Relaxed structures: TiN

One point defect at a time was put into TiN: N vacancy; Ti vacancy; O interstitial. The perfect cell has 32 atoms. Its lattice was held, and the atoms relaxed.

A neutral O interstitial in TiN (Fm-3m), 32-atom cell, relaxed in PBE (VASP):
{"group": "I-43m", "cell": {"a": 8.498}, "sites": [["N", "8c", 0.1455, 0.1455, 0.8545], ["N", "24g", 0.1233, 0.1233, 0.3717], ["O", "2a", 0, 0, 0], ["Ti", "8c", 0.1289, 0.1289, 0.1289], ["Ti", "24g", 0.1213, 0.3733, 0.3733]]}
